Relaxed structures: CrN

Films of CrN with (110) faces were cut to different thicknesses. Each has the bulk's composition, and bare surfaces. The in-plane lattice was held at the bulk's, and all atoms relaxed.

The (110) surface of CrN (Fm-3m), 8.6 Å film, spin-polarized, not the ground state, relaxed in PBEsol (VASP) (doubtful):
12
Lattice="2.8655 0 0 0 4.0524 0 0 0 20.1662" pbc="T T F"
N 1.433 0 6.44
Cr 1.433 2.026 6.786
Cr 0 0 7.672
N 0 2.026 7.975
N 1.433 0 9.303
Cr 1.433 2.026 9.535
Cr 0 0 10.631
N 0 2.026 10.863
N 1.433 0 12.191
Cr 1.433 2.026 12.494
Cr 0 0 13.38
N 0 2.026 13.726
